Relaxed structures: HgS

Films of HgS with (100) faces were cut to different thicknesses. Each has the bulk's composition, and bare surfaces. The in-plane lattice was held at the bulk's, and all atoms relaxed.

HgS (Pmn21), relaxed in r2SCAN (VASP):
{"group": "Pmn2_1", "cell": {"a": 11.455, "b": 4.049, "c": 6.366}, "sites": [["Hg", "2a", 0, 0.9047, 0.8167], ["Hg", "4b", 0.1734, 0.2493, 0.4129], ["S", "2a", 0, 0.5993, 0.4685], ["S", "4b", 0.1767, 0.162, 0.9799]]}

HgS (Pmn21), relaxed in PBEsol (VASP):
{"group": "Pmn2_1", "cell": {"a": 11.38, "b": 3.975, "c": 6.295}, "sites": [["Hg", "2a", 0, 0.9508, 0.8153], ["Hg", "4b", 0.1747, 0.2627, 0.4053], ["S", "2a", 0, 0.6149, 0.4758], ["S", "4b", 0.1809, 0.177, 0.9845]]}

The (100) surface of HgS (Pmn21), 3.8 Å film, relaxed in r2SCAN (VASP):
4
Lattice="4.0485 0 0 0 6.3642 0 0 0 14.7748" pbc="T T F"
S 3.034 6.116 6.233
Hg 1.008 0.941 7.123
Hg 3.041 4.123 7.652
S 1.015 2.934 8.541

The (100) surface of HgS (Pmn21), 3.8 Å film, relaxed in PBEsol (VASP):
4
Lattice="3.9774 0 0 0 6.2933 0 0 0 14.7748" pbc="T T F"
S 2.979 6.039 6.211
Hg 0.988 0.939 7.121
Hg 2.99 4.086 7.654
S 0.999 2.893 8.563

The (100) surface of HgS (Pmn21), 9.6 Å film, relaxed in r2SCAN (VASP):
10
Lattice="4.0485 0 0 0 6.3642 0 0 0 20.528" pbc="T T F"
S 2.838 5.935 6.04
Hg 0.814 4.667 6.741
Hg 2.838 1.087 8.051
S 0.814 2.699 8.265
Hg 0.815 4.377 10.264
S 2.839 5.968 10.264
S 0.814 2.699 12.263
Hg 2.838 1.087 12.477
Hg 0.814 4.667 13.786
S 2.838 5.935 14.488

The (100) surface of HgS (Pmn21), 9.6 Å film, relaxed in PBEsol (VASP):
10
Lattice="3.9774 0 0 0 6.2933 0 0 0 20.528" pbc="T T F"
S 2.788 5.89 6.038
Hg 0.799 4.609 6.757
Hg 2.789 1.057 8.069
S 0.8 2.672 8.278
Hg 0.801 4.313 10.264
S 2.789 5.916 10.264
S 0.8 2.672 12.25
Hg 2.789 1.057 12.459
Hg 0.799 4.609 13.771
S 2.788 5.89 14.489

The (100) surface of HgS (Pmn21), 15.3 Å film, relaxed in r2SCAN (VASP):
16
Lattice="4.0485 0 0 0 6.3642 0 0 0 26.2811" pbc="T T F"
S 1.372 6.046 5.979
Hg 3.407 0.79 6.986
Hg 1.306 4.104 7.458
S 3.382 2.854 8.352
S 2.256 5.937 9.785
Hg 1.615 1.398 11.126
Hg 3.628 4.58 11.178
S 0.948 3.173 12.524
S 3.1 6.355 13.757
Hg 0.421 1.398 15.103
Hg 2.433 4.58 15.155
S 1.793 2.755 16.496
S 0.667 6.036 17.929
Hg 2.742 0.922 18.823
Hg 0.642 3.972 19.295
S 2.677 2.864 20.302

The (100) surface of HgS (Pmn21), 15.3 Å film, relaxed in PBEsol (VASP):
16
Lattice="3.9774 0 0 0 6.2933 0 0 0 26.2811" pbc="T T F"
S 1.059 5.933 6.144
Hg 3.06 0.724 7.204
Hg 1.063 4.026 7.644
S 3.075 2.783 8.565
S 2.053 5.836 9.857
Hg 1.547 1.447 11.144
Hg 3.515 4.599 11.279
S 0.969 3.211 12.586
S 3.008 0.065 13.695
Hg 0.462 1.453 15.002
Hg 2.43 4.593 15.137
S 1.925 2.69 16.424
S 0.903 5.93 17.716
Hg 2.915 0.879 18.637
Hg 0.917 3.871 19.078
S 2.918 2.786 20.137
